Relaxed structures: CsNdTe2

Films of CsNdTe2 with (11-20) faces were cut to different thicknesses. Each has the bulk's composition, and bare surfaces. The in-plane lattice was held at the bulk's, and all atoms relaxed.

The (11-20) surface of CsNdTe2 (R-3m), 4.6 Å film, spin-polarized, not the ground state, relaxed in PBEsol (VASP):
8
Lattice="9.14 -0.0101 0 -2.308 7.6283 0 0 0 15.297" pbc="T T F"
Cs 4.57 -0.005 6.179
Te 1.266 2.242 6.41
Te 5.566 5.377 6.41
Nd -1.154 3.814 7.337
Nd 0 0 7.96
Te 6.72 1.562 8.887
Te 0.112 6.056 8.887
Cs 3.416 3.809 9.118
